Relaxed structures: ZrFe4Si2

Films of ZrFe4Si2 with (100) faces were cut to different thicknesses. Each has the bulk's composition, and bare surfaces. The in-plane lattice was held at the bulk's, and all atoms relaxed.

The (100) surface of ZrFe4Si2 (P42/mnm), 3.4 Å film, spin-polarized, relaxed in PBEsol:
7
Lattice="6.8415 0 0 0 3.6621 0 0 0 15.9828" pbc="T T F"
Si 5.304 1.831 6.642
Fe 2.715 1.831 7.119
Fe 4.314 0 7.349
Zr 0 0 7.991
Fe 2.527 0 8.634
Fe 4.127 1.831 8.864
Si 1.538 1.831 9.341

The (100) surface of ZrFe4Si2 (P42/mnm), 3.4 Å film, spin-polarized, relaxed in r2SCAN (doubtful):
7
Lattice="7.0154 0 0 0 3.7918 0 0 0 15.9828" pbc="T T F"
Si 5.466 1.896 6.741
Fe 2.837 1.896 7.069
Fe 4.422 0 7.321
Zr 0 0 7.991
Fe 2.594 0 8.662
Fe 4.178 1.896 8.914
Si 1.55 1.896 9.241

The (100) surface of ZrFe4Si2 (P42/mnm), 6.8 Å film, spin-polarized, relaxed in PBEsol:
14
Lattice="6.8415 0 0 0 3.6621 0 0 0 19.404" pbc="T T F"
Si 5.265 1.831 6.521
Fe 4.085 0 7.179
Fe 2.549 1.831 7.336
Zr 6.807 0 7.98
Fe 4.407 1.831 8.66
Fe 2.79 0 9.045
Si 1.464 1.831 9.417
Si 4.884 0 9.987
Fe 6.211 1.831 10.359
Fe 0.987 0 10.744
Zr 3.386 1.831 11.424
Fe 5.97 0 12.068
Fe 0.664 1.831 12.225
Si 1.844 0 12.883

The (100) surface of ZrFe4Si2 (P42/mnm), 6.8 Å film, spin-polarized, relaxed in r2SCAN (doubtful):
14
Lattice="7.0154 0 0 0 3.7918 0 0 0 19.404" pbc="T T F"
Si 5.451 1.896 6.53
Fe 4.141 0 6.613
Fe 2.729 1.896 7.158
Zr 6.818 0 8.019
Fe 4.542 1.896 8.741
Fe 2.9 0 8.894
Si 1.481 1.896 9.227
Si 4.989 0 10.177
Fe 6.407 1.896 10.51
Fe 1.035 0 10.663
Zr 3.311 1.896 11.385
Fe 6.236 0 12.246
Fe 0.633 1.896 12.791
Si 1.943 0 12.874

The (100) surface of ZrFe4Si2 (P42/mnm), 10.3 Å film, spin-polarized, relaxed in PBEsol:
21
Lattice="6.8415 0 0 0 3.6621 0 0 0 22.8251" pbc="T T F"
Si 5.343 1.831 6.529
Fe 4.124 0 7.159
Fe 2.557 1.831 7.358
Zr 0.037 0 7.986
Fe 4.444 1.831 8.638
Fe 2.82 0 9.025
Si 1.48 1.831 9.46
Si 4.938 0 9.939
Fe 6.25 1.831 10.398
Fe 0.997 0 10.8
Zr 3.421 1.831 11.413
Fe 5.845 0 12.025
Fe 0.592 1.831 12.427
Si 1.903 0 12.886
Si 5.362 1.831 13.365
Fe 4.022 0 13.8
Fe 2.398 1.831 14.187
Zr 6.805 0 14.839
Fe 4.284 1.831 15.467
Fe 2.718 0 15.666
Si 1.499 1.831 16.296

The (100) surface of ZrFe4Si2 (P42/mnm), 10.3 Å film, spin-polarized, relaxed in r2SCAN (doubtful):
21
Lattice="7.0154 0 0 0 3.7918 0 0 0 22.8251" pbc="T T F"
Si 5.495 1.896 6.46
Fe 4.15 0 6.576
Fe 2.669 1.896 7.095
Zr 6.892 0 7.932
Fe 4.519 1.896 8.632
Fe 2.894 0 8.828
Si 1.533 1.896 9.255
Si 5.022 0 10.002
Fe 6.395 1.896 10.335
Fe 1.039 0 10.657
Zr 3.508 1.896 11.413
Fe 5.976 0 12.168
Fe 0.62 1.896 12.49
Si 1.993 0 12.823
Si 5.483 1.896 13.57
Fe 4.122 0 13.997
Fe 2.496 1.896 14.193
Zr 0.124 0 14.893
Fe 4.347 1.896 15.73
Fe 2.866 0 16.249
Si 1.52 1.896 16.365
